Relaxed structures: ZnSiN2

In ZnSiN2, every Zn atom was replaced by Mg or Cd. Each began in the structure of ZnSiN2, and the atoms and the lattice relaxed within its symmetry.

CdSiN2 (P-6m2), unstable to distortion according to a learned potential, relaxed in PBE+D3(BJ) (VASP):
{"group": "P-6m2", "cell": {"a": 3.388, "c": 5.79}, "sites": [["Cd", "1b", 0, 0, 0.5], ["N", "1d", "1/3", "2/3", 0.5], ["N", "1e", "2/3", "1/3", 0], ["Si", "1a", 0, 0, 0]]}
